Relaxed structures: BaPbUCoO6

The Co and U atoms of BaPbUCoO6 were arranged in different patterns on the sites that they share. All patterns used one cell of 20 atoms with 4 of these sites, and the atoms and the lattice relaxed.

BaPbUCoO6 (I-4m2), spin-polarized, relaxed in PBEsol (VASP):
{"group": "I-4m2", "cell": {"a": 5.704, "c": 8.065}, "sites": [["Ba", "2c", 0, 0.5, 0.25], ["Co", "2b", 0, 0, 0.5], ["O", "4e", 0, 0, 0.2628], ["O", "8g", 0.2372, 0.2372, 0.5], ["Pb", "2d", 0, 0.5, 0.75], ["U", "2a", 0, 0, 0]]}

BaPbUCoO6 (P4/nmm), spin-polarized, unstable to distortion according to a learned potential, relaxed in PBEsol+U (our DFT code):
{"group": "P4/nmm", "origin": 2, "cell": {"a": 5.923, "c": 8.456}, "sites": [["Ba", "2c", 0.25, 0.25, 0.2778], ["Co", "2b", 0.25, 0.75, 0.5], ["O", "4d", 0, 0, 0], ["O", "4e", 0, 0, 0.5], ["O", "4f", 0.25, 0.75, 0.2335], ["Pb", "2c", 0.25, 0.25, 0.6675], ["U", "2a", 0.25, 0.75, 0]]}

BaPbUCoO6 (P4/nmm), spin-polarized, unstable to distortion according to a learned potential, relaxed in r2SCAN (our DFT code):
{"group": "P4/nmm", "origin": 2, "cell": {"a": 5.919, "c": 8.498}, "sites": [["Ba", "2c", 0.25, 0.25, 0.2744], ["Co", "2b", 0.25, 0.75, 0.5], ["O", "4d", 0, 0, 0], ["O", "4e", 0, 0, 0.5], ["O", "4f", 0.25, 0.75, 0.2345], ["Pb", "2c", 0.25, 0.25, 0.6689], ["U", "2a", 0.25, 0.75, 0]]}
